Relaxed structures: Cu2HgSiTe4

In Cu2HgSiTe4, one Si atom in 5 was replaced by Ge, In or Sb. All runs used one cell of 40 atoms, in which the atoms and the lattice relaxed.

Cu2HgSiTe4 (I-42m), relaxed in r2SCAN+SOC (our DFT code):
{"group": "I-42m", "cell": {"a": 6.135, "c": 11.879}, "sites": [["Cu", "4d", 0, 0.5, 0.25], ["Hg", "2a", 0, 0, 0], ["Si", "2b", 0, 0, 0.5], ["Te", "8i", 0.2299, 0.2299, 0.3652]]}

Cu2HgSiTe4 (I-42m), relaxed in LC-ωPBE (our DFT code):
{"group": "I-42m", "cell": {"a": 6.022, "c": 11.789}, "sites": [["Cu", "4d", 0, 0.5, 0.25], ["Hg", "2a", 0, 0, 0], ["Si", "2b", 0, 0, 0.5], ["Te", "8i", 0.2297, 0.2297, 0.3683]]}

Ge substituting for Si in Cu2HgSiTe4 (I-42m), 1 in 5, relaxed in r2SCAN (our DFT code):
{"group": "I-4", "cell": {"a": 13.76, "c": 11.884}, "sites": [["Cu", "2c", 0, 0.5, 0.25], ["Cu", "2d", 0, 0.5, 0.75], ["Cu", "8g", 0.1, 0.2007, 0.2482], ["Cu", "8g", 0.1006, 0.2011, 0.7521], ["Ge", "2b", 0, 0, 0.5], ["Hg", "2a", 0, 0, 0], ["Hg", "8g", 0.0987, 0.7004, 0.4988], ["Si", "8g", 0.1008, 0.6997, 0.9999], ["Te", "8g", 0.0368, 0.3465, 0.1341], ["Te", "8g", 0.0472, 0.8595, 0.3597], ["Te", "8g", 0.0544, 0.8371, 0.8656], ["Te", "8g", 0.0625, 0.3541, 0.6355], ["Te", "8g", 0.2387, 0.745, 0.134]]}

Ge substituting for Si in Cu2HgSiTe4 (I-42m), 1 in 5, relaxed in PBEsol (our DFT code):
{"group": "I-4", "cell": {"a": 13.664, "c": 11.781}, "sites": [["Cu", "2c", 0, 0.5, 0.25], ["Cu", "2d", 0, 0.5, 0.75], ["Cu", "8g", 0.1002, 0.2009, 0.2481], ["Cu", "8g", 0.1005, 0.2011, 0.7523], ["Ge", "2b", 0, 0, 0.5], ["Hg", "2a", 0, 0, 0], ["Hg", "8g", 0.0986, 0.7004, 0.4989], ["Si", "8g", 0.1008, 0.6997, 0.9998], ["Te", "8g", 0.0381, 0.347, 0.1355], ["Te", "8g", 0.0477, 0.8577, 0.3579], ["Te", "8g", 0.054, 0.8385, 0.864], ["Te", "8g", 0.0612, 0.3536, 0.6371], ["Te", "8g", 0.2403, 0.7456, 0.1354]]}

Ge substituting for Si in Cu2HgSiTe4 (I-42m), 1 in 5, relaxed in r2SCAN+SOC (our DFT code):
{"group": "I-4", "cell": {"a": 13.736, "c": 11.905}, "sites": [["Cu", "2c", 0, 0.5, 0.25], ["Cu", "2d", 0, 0.5, 0.75], ["Cu", "8g", 0.1, 0.2007, 0.2482], ["Cu", "8g", 0.1006, 0.2011, 0.7522], ["Ge", "2b", 0, 0, 0.5], ["Hg", "2a", 0, 0, 0], ["Hg", "8g", 0.0987, 0.7004, 0.4988], ["Si", "8g", 0.1008, 0.6997, 0.9999], ["Te", "8g", 0.0373, 0.3466, 0.1338], ["Te", "8g", 0.0474, 0.8588, 0.36], ["Te", "8g", 0.0542, 0.8376, 0.8658], ["Te", "8g", 0.0619, 0.3539, 0.6352], ["Te", "8g", 0.2393, 0.7452, 0.1338]]}

Ge substituting for Si in Cu2HgSiTe4 (I-42m), 1 in 5, relaxed in LC-ωPBE (our DFT code):
{"group": "I-4", "cell": {"a": 13.476, "c": 11.812}, "sites": [["Cu", "2c", 0, 0.5, 0.25], ["Cu", "2d", 0, 0.5, 0.75], ["Cu", "8g", 0.1002, 0.2007, 0.7514], ["Cu", "8g", 0.1003, 0.2006, 0.2488], ["Ge", "2b", 0, 0, 0.5], ["Hg", "2a", 0, 0, 0], ["Hg", "8g", 0.0993, 0.6998, 0.4993], ["Si", "8g", 0.1005, 0.6998, 0.9999], ["Te", "8g", 0.0373, 0.3463, 0.1311], ["Te", "8g", 0.0469, 0.8596, 0.3649], ["Te", "8g", 0.0542, 0.8377, 0.8687], ["Te", "8g", 0.062, 0.3539, 0.6319], ["Te", "8g", 0.2387, 0.7456, 0.1309]]}

Ge substituting for Si in Cu2HgSiTe4 (I-42m), 1 in 5, relaxed in HSE06 (VASP):
{"group": "I-4", "cell": {"a": 13.738, "c": 11.952}, "sites": [["Cu", "2c", 0, 0.5, 0.25], ["Cu", "2d", 0, 0.5, 0.75], ["Cu", "8g", 0.1002, 0.2008, 0.2485], ["Cu", "8g", 0.1004, 0.2012, 0.752], ["Ge", "2b", 0, 0, 0.5], ["Hg", "2a", 0, 0, 0], ["Hg", "8g", 0.099, 0.6999, 0.4988], ["Si", "8g", 0.1007, 0.6997, 0.9998], ["Te", "8g", 0.0362, 0.3462, 0.1321], ["Te", "8g", 0.0471, 0.8599, 0.3624], ["Te", "8g", 0.0546, 0.8367, 0.8676], ["Te", "8g", 0.0629, 0.3543, 0.6332], ["Te", "8g", 0.2381, 0.7451, 0.1319]]}

In substituting for Si in Cu2HgSiTe4 (I-42m), 1 in 5, relaxed in r2SCAN (our DFT code):
{"group": "I-4", "cell": {"a": 13.765, "c": 11.98}, "sites": [["Cu", "2c", 0, 0.5, 0.25], ["Cu", "2d", 0, 0.5, 0.75], ["Cu", "8g", 0.1001, 0.2034, 0.2435], ["Cu", "8g", 0.1025, 0.2032, 0.7578], ["Hg", "2a", 0, 0, 0], ["Hg", "8g", 0.0953, 0.7025, 0.4965], ["In", "2b", 0, 0, 0.5], ["Si", "8g", 0.1024, 0.6988, 0.9991], ["Te", "8g", 0.0363, 0.3488, 0.1302], ["Te", "8g", 0.0497, 0.8534, 0.3508], ["Te", "8g", 0.0548, 0.8369, 0.8663], ["Te", "8g", 0.0622, 0.3531, 0.6373], ["Te", "8g", 0.2423, 0.7427, 0.131]]}

In substituting for Si in Cu2HgSiTe4 (I-42m), 1 in 5, relaxed in PBEsol (our DFT code):
{"group": "I-4", "cell": {"a": 13.634, "c": 11.889}, "sites": [["Cu", "2c", 0, 0.5, 0.25], ["Cu", "2d", 0, 0.5, 0.75], ["Cu", "8g", 0.1002, 0.2033, 0.2433], ["Cu", "8g", 0.1023, 0.2032, 0.7578], ["Hg", "2a", 0, 0, 0], ["Hg", "8g", 0.0954, 0.7022, 0.4971], ["In", "2b", 0, 0, 0.5], ["Si", "8g", 0.1025, 0.6989, 0.9991], ["Te", "8g", 0.0373, 0.3492, 0.1314], ["Te", "8g", 0.0499, 0.8526, 0.35], ["Te", "8g", 0.0544, 0.838, 0.865], ["Te", "8g", 0.0614, 0.3528, 0.6386], ["Te", "8g", 0.243, 0.2566, 0.3675]]}

In substituting for Si in Cu2HgSiTe4 (I-42m), 1 in 5, relaxed in r2SCAN+SOC (our DFT code):
{"group": "I-4", "cell": {"a": 13.745, "c": 11.991}, "sites": [["Cu", "2c", 0, 0.5, 0.25], ["Cu", "2d", 0, 0.5, 0.75], ["Cu", "8g", 0.1, 0.2033, 0.2438], ["Cu", "8g", 0.1024, 0.2031, 0.7575], ["Hg", "2a", 0, 0, 0], ["Hg", "8g", 0.0955, 0.7021, 0.4968], ["In", "2b", 0, 0, 0.5], ["Si", "8g", 0.1024, 0.699, 0.9991], ["Te", "8g", 0.0367, 0.3489, 0.1301], ["Te", "8g", 0.0499, 0.8527, 0.3514], ["Te", "8g", 0.0546, 0.8375, 0.8664], ["Te", "8g", 0.0618, 0.353, 0.6369], ["Te", "8g", 0.2427, 0.7429, 0.131]]}

Sb substituting for Si in Cu2HgSiTe4 (I-42m), 1 in 5, relaxed in r2SCAN (our DFT code):
{"group": "I-4", "cell": {"a": 13.825, "c": 11.972}, "sites": [["Cu", "2c", 0, 0.5, 0.25], ["Cu", "2d", 0, 0.5, 0.75], ["Cu", "8g", 0.1012, 0.2028, 0.2426], ["Cu", "8g", 0.1017, 0.2049, 0.7584], ["Hg", "2a", 0, 0, 0], ["Hg", "8g", 0.0962, 0.7003, 0.4987], ["Sb", "2b", 0, 0, 0.5], ["Si", "8g", 0.1019, 0.6988, 0.9997], ["Te", "8g", 0.0362, 0.3484, 0.1318], ["Te", "8g", 0.0509, 0.8507, 0.3455], ["Te", "8g", 0.0546, 0.8363, 0.8672], ["Te", "8g", 0.0627, 0.354, 0.6369], ["Te", "8g", 0.2416, 0.7429, 0.1318]]}

Sb substituting for Si in Cu2HgSiTe4 (I-42m), 1 in 5, relaxed in PBEsol (our DFT code):
{"group": "I-4", "cell": {"a": 13.702, "c": 11.868}, "sites": [["Cu", "2c", 0, 0.5, 0.25], ["Cu", "2d", 0, 0.5, 0.75], ["Cu", "8g", 0.1011, 0.2051, 0.7581], ["Cu", "8g", 0.1017, 0.2026, 0.2426], ["Hg", "2a", 0, 0, 0], ["Hg", "8g", 0.0964, 0.7005, 0.4987], ["Sb", "2b", 0, 0, 0.5], ["Si", "8g", 0.1018, 0.6989, 0], ["Te", "8g", 0.0373, 0.3486, 0.1334], ["Te", "8g", 0.0512, 0.8501, 0.3445], ["Te", "8g", 0.0542, 0.8374, 0.8661], ["Te", "8g", 0.0616, 0.3539, 0.6379], ["Te", "8g", 0.2426, 0.7435, 0.1335]]}

Sb substituting for Si in Cu2HgSiTe4 (I-42m), 1 in 5, relaxed in r2SCAN+SOC (our DFT code):
{"group": "I-4", "cell": {"a": 13.797, "c": 11.998}, "sites": [["Cu", "2c", 0, 0.5, 0.25], ["Cu", "2d", 0, 0.5, 0.75], ["Cu", "8g", 0.1013, 0.2029, 0.2425], ["Cu", "8g", 0.1017, 0.2049, 0.7584], ["Hg", "2a", 0, 0, 0], ["Hg", "8g", 0.0961, 0.7004, 0.4986], ["Sb", "2b", 0, 0, 0.5], ["Si", "8g", 0.102, 0.6988, 0.9996], ["Te", "8g", 0.0367, 0.3486, 0.1314], ["Te", "8g", 0.0511, 0.8499, 0.3458], ["Te", "8g", 0.0544, 0.837, 0.8674], ["Te", "8g", 0.0621, 0.3537, 0.6366], ["Te", "8g", 0.2423, 0.7431, 0.1315]]}

Sb substituting for Si in Cu2HgSiTe4 (I-42m), 1 in 5, relaxed in HSE06 (VASP):
{"group": "I-4", "cell": {"a": 13.823, "c": 12.015}, "sites": [["Cu", "2c", 0, 0.5, 0.25], ["Cu", "2d", 0, 0.5, 0.75], ["Cu", "8g", 0.1011, 0.2045, 0.7574], ["Cu", "8g", 0.1016, 0.2024, 0.2439], ["Hg", "2a", 0, 0, 0], ["Hg", "8g", 0.0973, 0.6974, 0.4988], ["Sb", "2b", 0, 0, 0.5], ["Si", "8g", 0.1023, 0.6994, 0.9994], ["Te", "8g", 0.0343, 0.3472, 0.1306], ["Te", "8g", 0.051, 0.8501, 0.3501], ["Te", "8g", 0.0548, 0.8363, 0.8688], ["Te", "8g", 0.0633, 0.3542, 0.6343], ["Te", "8g", 0.2409, 0.7436, 0.1299]]}
